Relaxed structures: LuScSbBi

One point defect at a time was put into LuScSbBi: Lu vacancy; Bi vacancy; Li interstitial. The perfect cell has 28 atoms. Its lattice was held, and the atoms relaxed.

A neutral Lu vacancy in LuScSbBi (R3m), 28-atom cell, relaxed in PBE (VASP):
{"group": "R3", "cell": {"a": 11.331, "c": 21.014}, "sites": [["Bi", "3a", 0, 0, 0.0024], ["Bi", "9b", 0.0501, 0.2388, 0.67], ["Bi", "9b", 0.1508, 0.7128, 0.0015], ["Lu", "9b", 0.0497, 0.2422, 0.9139], ["Lu", "9b", 0.1424, 0.7183, 0.2476], ["Sb", "3a", 0, 0, 0.4979], ["Sb", "9b", 0.0467, 0.2348, 0.1637], ["Sb", "9b", 0.143, 0.7144, 0.497], ["Sc", "3a", 0, 0, 0.7524], ["Sc", "9b", 0.0465, 0.2373, 0.4191], ["Sc", "9b", 0.1435, 0.7126, 0.7538]]}

A neutral Bi vacancy in LuScSbBi (R3m), 28-atom cell, relaxed in PBE (VASP):
{"group": "R3", "cell": {"a": 11.331, "c": 21.014}, "sites": [["Bi", "9b", 0.0506, 0.2417, 0.6694], ["Bi", "9b", 0.142, 0.716, 0.0031], ["Lu", "3a", 0, 0, 0.2473], ["Lu", "9b", 0.0472, 0.2351, 0.9146], ["Lu", "9b", 0.1435, 0.7145, 0.2477], ["Sb", "3a", 0, 0, 0.4967], ["Sb", "9b", 0.0445, 0.2367, 0.1635], ["Sb", "9b", 0.1429, 0.7139, 0.4968], ["Sc", "3a", 0, 0, 0.7519], ["Sc", "9b", 0.0461, 0.2374, 0.4185], ["Sc", "9b", 0.1394, 0.7136, 0.7535]]}

A neutral Li interstitial in LuScSbBi (R3m), 28-atom cell, relaxed in PBE (VASP):
{"group": "R3", "cell": {"a": 11.331, "c": 21.014}, "sites": [["Bi", "3a", 0, 0, 0.717], ["Bi", "9b", 0.0485, 0.2398, 0.384], ["Bi", "9b", 0.1483, 0.7177, 0.7185], ["Li", "3a", 0, 0, 0.34], ["Lu", "3a", 0, 0, 0.9611], ["Lu", "9b", 0.0472, 0.2378, 0.6286], ["Lu", "9b", 0.131, 0.7206, 0.9601], ["Sb", "3a", 0, 0, 0.2139], ["Sb", "9b", 0.0434, 0.2355, 0.8763], ["Sb", "9b", 0.1424, 0.713, 0.2112], ["Sc", "3a", 0, 0, 0.4724], ["Sc", "9b", 0.0495, 0.2384, 0.1344], ["Sc", "9b", 0.1413, 0.7111, 0.4655]]}
